Relaxed structures: RhPt3Pd2

In RhPt3Pd2, every Pt atom was replaced by Ni, Cu or Ag. Each began in the structure of RhPt3Pd2, and the atoms and the lattice relaxed within its symmetry.

RhPt3Pd2 (P4/mmm), relaxed in PBEsol (VASP):
{"group": "P4/mmm", "cell": {"a": 2.743, "c": 11.619}, "sites": [["Pd", "2g", 0, 0, 0.331], ["Pt", "1d", 0.5, 0.5, 0.5], ["Pt", "2h", 0.5, 0.5, 0.1617], ["Rh", "1a", 0, 0, 0]]}

RhPt3Pd2 (P4/mmm), relaxed in r2SCAN-L (VASP):
{"group": "P4/mmm", "cell": {"a": 2.785, "c": 11.794}, "sites": [["Pd", "2g", 0, 0, 0.3306], ["Pt", "1d", 0.5, 0.5, 0.5], ["Pt", "2h", 0.5, 0.5, 0.1612], ["Rh", "1a", 0, 0, 0]]}

RhAg3Pd2 (P4/mmm), spin-polarized, relaxed in PBEsol (VASP):
{"group": "P4/mmm", "cell": {"a": 2.743, "c": 12.236}, "sites": [["Ag", "1d", 0.5, 0.5, 0.5], ["Ag", "2h", 0.5, 0.5, 0.1665], ["Pd", "2g", 0, 0, 0.3334], ["Rh", "1a", 0, 0, 0]]}

RhAg3Pd2 (P4/mmm), spin-polarized, relaxed in r2SCAN-L (VASP):
{"group": "P4/mmm", "cell": {"a": 2.787, "c": 12.512}, "sites": [["Ag", "1d", 0.5, 0.5, 0.5], ["Ag", "2h", 0.5, 0.5, 0.1669], ["Pd", "2g", 0, 0, 0.3337], ["Rh", "1a", 0, 0, 0]]}

RhNi3Pd2 (P4/mmm), held on the lattice of RhPt3Pd2, spin-polarized, relaxed in r2SCAN (VASP):
{"group": "P4/mmm", "cell": {"a": 2.764, "c": 11.72}, "sites": [["Ni", "1d", 0.5, 0.5, 0.5], ["Ni", "2h", 0.5, 0.5, 0.1577], ["Pd", "2g", 0, 0, 0.3326], ["Rh", "1a", 0, 0, 0]]}

RhNi3Pd2 (P4/mmm), held on the lattice of RhPt3Pd2, spin-polarized, relaxed in PBEsol (VASP):
{"group": "P4/mmm", "cell": {"a": 2.743, "c": 11.619}, "sites": [["Ni", "1d", 0.5, 0.5, 0.5], ["Ni", "2h", 0.5, 0.5, 0.1582], ["Pd", "2g", 0, 0, 0.3322], ["Rh", "1a", 0, 0, 0]]}
